Relaxed structures: RbAgZnSe2

In RbAgZnSe2, one Ag atom in 6 was replaced by Ni, Cd or Pb. All runs used one cell of 30 atoms, in which the atoms and the lattice relaxed.

RbAgZnSe2 (C2/m), relaxed in r2SCAN:
{"group": "C2/m", "cell": {"a": 6.034, "b": 13.983, "c": 6.64, "beta": 90.02}, "sites": [["Ag", "4e", 0.25, 0.25, 0], ["Rb", "4i", 0.2499, 0, 0.2527], ["Se", "8j", 0.2499, 0.3562, 0.3003], ["Zn", "4h", 0, 0.25, 0.5]]}

RbAgZnSe2 (C2/m), relaxed in PBEsol:
{"group": "C2/m", "cell": {"a": 5.96, "b": 13.726, "c": 6.583, "beta": 90.03}, "sites": [["Ag", "4e", 0.25, 0.25, 0], ["Rb", "4i", 0.2499, 0, 0.2529], ["Se", "8j", 0.2499, 0.3581, 0.2984], ["Zn", "4h", 0, 0.25, 0.5]]}

RbAgZnSe2 (C2/m), relaxed in r2SCAN+rVV10:
{"group": "C2/m", "cell": {"a": 5.971, "b": 13.816, "c": 6.535, "beta": 90.02}, "sites": [["Ag", "4e", 0.25, 0.25, 0], ["Rb", "4i", 0.2499, 0, 0.2439], ["Se", "8j", 0.25, 0.3593, 0.3002], ["Zn", "4h", 0, 0.25, 0.5]]}

Ni substituting for Ag in RbAgZnSe2 (C2/m), 1 in 6, spin-polarized, relaxed in r2SCAN:
{"group": "P-1", "cell": {"a": 8.942, "b": 10.013, "c": 10.041, "alpha": 88.45, "beta": 73.73, "gamma": 73.66}, "sites": [["Ag", "1a", 0, 0, 0], ["Ag", "2i", 0.3183, 0.3455, 0.3419], ["Ag", "2i", 0.3388, 0.8296, 0.8299], ["Ni", "1g", 0, 0.5, 0.5], ["Rb", "2i", 0.0854, 0.827, 0.3347], ["Rb", "2i", 0.2474, 0.5005, 0.9996], ["Rb", "2i", 0.4138, 0.1644, 0.6669], ["Se", "2i", 0.0953, 0.4908, 0.6899], ["Se", "2i", 0.0982, 0.2097, 0.9972], ["Se", "2i", 0.2312, 0.8423, 0.6257], ["Se", "2i", 0.2346, 0.1291, 0.343], ["Se", "2i", 0.433, 0.8268, 0.0404], ["Se", "2i", 0.4443, 0.5401, 0.3218], ["Zn", "2i", 0.0003, 0.7488, 0.7452], ["Zn", "2i", 0.3312, 0.5844, 0.5788], ["Zn", "2i", 0.3335, 0.0851, 0.0848]]}

Ni substituting for Ag in RbAgZnSe2 (C2/m), 1 in 6, spin-polarized, relaxed in PBEsol:
{"group": "P-1", "cell": {"a": 8.786, "b": 9.883, "c": 9.907, "alpha": 87.79, "beta": 73.51, "gamma": 73.59}, "sites": [["Ag", "1a", 0, 0, 0], ["Ag", "2i", 0.3053, 0.3492, 0.3477], ["Ag", "2i", 0.3488, 0.8249, 0.8252], ["Ni", "1g", 0, 0.5, 0.5], ["Rb", "2i", 0.0825, 0.8244, 0.3375], ["Rb", "2i", 0.2483, 0.4996, 0.0001], ["Rb", "2i", 0.4128, 0.1658, 0.667], ["Se", "2i", 0.0929, 0.4903, 0.6909], ["Se", "2i", 0.0963, 0.2118, 0.9932], ["Se", "2i", 0.2335, 0.8458, 0.6238], ["Se", "2i", 0.2374, 0.1239, 0.3432], ["Se", "2i", 0.4307, 0.8237, 0.0428], ["Se", "2i", 0.4416, 0.5397, 0.3197], ["Zn", "2i", 0.0004, 0.2492, 0.2536], ["Zn", "2i", 0.332, 0.5864, 0.579], ["Zn", "2i", 0.3336, 0.0846, 0.0826]]}

Ni substituting for Ag in RbAgZnSe2 (C2/m), 1 in 6, spin-polarized, relaxed in r2SCAN+rVV10:
{"group": "P-1", "cell": {"a": 8.823, "b": 9.887, "c": 9.903, "alpha": 88.65, "beta": 73.72, "gamma": 74.02}, "sites": [["Ag", "1h", 0.5, 0.5, 0.5], ["Ag", "2i", 0.1588, 0.6715, 0.6719], ["Ag", "2i", 0.1839, 0.1569, 0.1533], ["Ni", "1d", 0.5, 0, 0], ["Rb", "2i", 0.0887, 0.8362, 0.3379], ["Rb", "2i", 0.2503, 0.497, 0.9977], ["Rb", "2i", 0.4169, 0.1689, 0.6748], ["Se", "2i", 0.0554, 0.1818, 0.9577], ["Se", "2i", 0.067, 0.4563, 0.6758], ["Se", "2i", 0.2649, 0.154, 0.3732], ["Se", "2i", 0.2692, 0.8775, 0.6548], ["Se", "2i", 0.4022, 0.5067, 0.2877], ["Se", "2i", 0.4047, 0.8067, 0.0121], ["Zn", "2i", 0.1665, 0.4157, 0.4148], ["Zn", "2i", 0.1693, 0.9213, 0.9155], ["Zn", "2i", 0.4995, 0.7544, 0.7512]]}

Cd substituting for Ag in RbAgZnSe2 (C2/m), 1 in 6, relaxed in r2SCAN:
{"group": "P-1", "cell": {"a": 9.058, "b": 10.168, "c": 10.276, "alpha": 86.93, "beta": 71.98, "gamma": 72.47}, "sites": [["Ag", "1a", 0, 0, 0], ["Ag", "2i", 0.3239, 0.333, 0.3363], ["Ag", "2i", 0.339, 0.8328, 0.8329], ["Cd", "1g", 0, 0.5, 0.5], ["Rb", "2i", 0.084, 0.8433, 0.3336], ["Rb", "2i", 0.2484, 0.499, 0.0056], ["Rb", "2i", 0.425, 0.168, 0.6747], ["Se", "2i", 0.1011, 0.2027, 0.9908], ["Se", "2i", 0.1155, 0.494, 0.7216], ["Se", "2i", 0.2215, 0.1318, 0.334], ["Se", "2i", 0.2415, 0.8397, 0.6302], ["Se", "2i", 0.4205, 0.5384, 0.3346], ["Se", "2i", 0.4354, 0.827, 0.0364], ["Zn", "2i", 0.01, 0.7488, 0.7571], ["Zn", "2i", 0.3304, 0.083, 0.0806], ["Zn", "2i", 0.3389, 0.5837, 0.5884]]}

Cd substituting for Ag in RbAgZnSe2 (C2/m), 1 in 6, relaxed in PBEsol:
{"group": "P-1", "cell": {"a": 8.963, "b": 10.052, "c": 10.124, "alpha": 86.46, "beta": 71.82, "gamma": 72.15}, "sites": [["Ag", "1a", 0, 0, 0], ["Ag", "2i", 0.326, 0.3321, 0.3351], ["Ag", "2i", 0.3382, 0.8331, 0.8331], ["Cd", "1g", 0, 0.5, 0.5], ["Rb", "2i", 0.0837, 0.8447, 0.3319], ["Rb", "2i", 0.249, 0.4988, 0.0057], ["Rb", "2i", 0.4256, 0.1672, 0.6747], ["Se", "2i", 0.0993, 0.2043, 0.9884], ["Se", "2i", 0.1155, 0.4903, 0.7226], ["Se", "2i", 0.221, 0.1319, 0.3372], ["Se", "2i", 0.2424, 0.8411, 0.6283], ["Se", "2i", 0.4191, 0.5396, 0.3317], ["Se", "2i", 0.4352, 0.8252, 0.0372], ["Zn", "2i", 0.011, 0.7476, 0.7567], ["Zn", "2i", 0.3297, 0.0833, 0.0809], ["Zn", "2i", 0.3392, 0.5829, 0.5881]]}

Cd substituting for Ag in RbAgZnSe2 (C2/m), 1 in 6, relaxed in r2SCAN+rVV10:
{"group": "P-1", "cell": {"a": 8.941, "b": 10.066, "c": 10.095, "alpha": 87.01, "beta": 72.42, "gamma": 72.47}, "sites": [["Ag", "1h", 0.5, 0.5, 0.5], ["Ag", "2i", 0.1617, 0.6666, 0.6672], ["Ag", "2i", 0.1747, 0.1637, 0.168], ["Cd", "1d", 0.5, 0, 0], ["Rb", "2i", 0.0786, 0.8306, 0.3345], ["Rb", "2i", 0.2487, 0.4887, 0.9986], ["Rb", "2i", 0.4179, 0.1695, 0.6583], ["Se", "2i", 0.0638, 0.4595, 0.6751], ["Se", "2i", 0.0795, 0.1705, 0.96], ["Se", "2i", 0.2591, 0.8742, 0.6579], ["Se", "2i", 0.2774, 0.1617, 0.3707], ["Se", "2i", 0.3834, 0.775, 0.007], ["Se", "2i", 0.4, 0.5136, 0.2951], ["Zn", "2i", 0.1608, 0.9124, 0.9157], ["Zn", "2i", 0.1696, 0.4196, 0.4171], ["Zn", "2i", 0.49, 0.7431, 0.7507]]}

Pb substituting for Ag in RbAgZnSe2 (C2/m), 1 in 6, spin-polarized, relaxed in r2SCAN:
{"group": "P-1", "cell": {"a": 8.8, "b": 10.37, "c": 10.415, "alpha": 85.33, "beta": 73.17, "gamma": 72.2}, "sites": [["Ag", "1a", 0, 0, 0], ["Ag", "2i", 0.3334, 0.8356, 0.837], ["Ag", "2i", 0.3389, 0.3152, 0.3372], ["Pb", "1g", 0, 0.5, 0.5], ["Rb", "2i", 0.0705, 0.8506, 0.3389], ["Rb", "2i", 0.2519, 0.4962, 0.0197], ["Rb", "2i", 0.4207, 0.179, 0.6797], ["Se", "2i", 0.093, 0.2034, 0.9867], ["Se", "2i", 0.1174, 0.5039, 0.7438], ["Se", "2i", 0.2303, 0.1229, 0.3212], ["Se", "2i", 0.2528, 0.8351, 0.6263], ["Se", "2i", 0.3895, 0.5381, 0.3508], ["Se", "2i", 0.4306, 0.8289, 0.0404], ["Zn", "2i", 0.0131, 0.752, 0.7645], ["Zn", "2i", 0.3311, 0.0814, 0.0751], ["Zn", "2i", 0.3406, 0.5836, 0.597]]}

Pb substituting for Ag in RbAgZnSe2 (C2/m), 1 in 6, spin-polarized, relaxed in PBEsol:
{"group": "P-1", "cell": {"a": 8.657, "b": 10.273, "c": 10.282, "alpha": 84.78, "beta": 71.84, "gamma": 73.17}, "sites": [["Ag", "1h", 0.5, 0.5, 0.5], ["Ag", "2i", 0.1579, 0.161, 0.1857], ["Ag", "2i", 0.1683, 0.662, 0.6651], ["Pb", "1d", 0.5, 0, 0], ["Rb", "2i", 0.0804, 0.8187, 0.3228], ["Rb", "2i", 0.2456, 0.4786, 0.0062], ["Rb", "2i", 0.4312, 0.1624, 0.6457], ["Se", "2i", 0.0711, 0.4574, 0.6717], ["Se", "2i", 0.1166, 0.1504, 0.9585], ["Se", "2i", 0.242, 0.8767, 0.6657], ["Se", "2i", 0.2704, 0.1766, 0.3759], ["Se", "2i", 0.3817, 0.7534, 0.0003], ["Se", "2i", 0.4119, 0.5151, 0.2939], ["Zn", "2i", 0.1576, 0.9029, 0.9188], ["Zn", "2i", 0.1702, 0.4248, 0.4177], ["Zn", "2i", 0.4834, 0.736, 0.7503]]}

Pb substituting for Ag in RbAgZnSe2 (C2/m), 1 in 6, spin-polarized, relaxed in r2SCAN+rVV10:
{"group": "P-1", "cell": {"a": 8.689, "b": 10.196, "c": 10.328, "alpha": 85.02, "beta": 71.89, "gamma": 73.57}, "sites": [["Ag", "1h", 0.5, 0.5, 0.5], ["Ag", "2i", 0.1586, 0.1624, 0.1857], ["Ag", "2i", 0.1684, 0.6616, 0.6644], ["Pb", "1d", 0.5, 0, 0], ["Rb", "2i", 0.0855, 0.8251, 0.3234], ["Rb", "2i", 0.2434, 0.4758, 0.0018], ["Rb", "2i", 0.429, 0.1627, 0.6487], ["Se", "2i", 0.0684, 0.4547, 0.673], ["Se", "2i", 0.1119, 0.1541, 0.9599], ["Se", "2i", 0.2466, 0.8782, 0.663], ["Se", "2i", 0.2677, 0.1754, 0.3791], ["Se", "2i", 0.3813, 0.7525, 0.9958], ["Se", "2i", 0.4093, 0.5183, 0.2948], ["Zn", "2i", 0.1586, 0.9036, 0.9158], ["Zn", "2i", 0.1689, 0.4256, 0.4187], ["Zn", "2i", 0.4867, 0.7353, 0.7472]]}
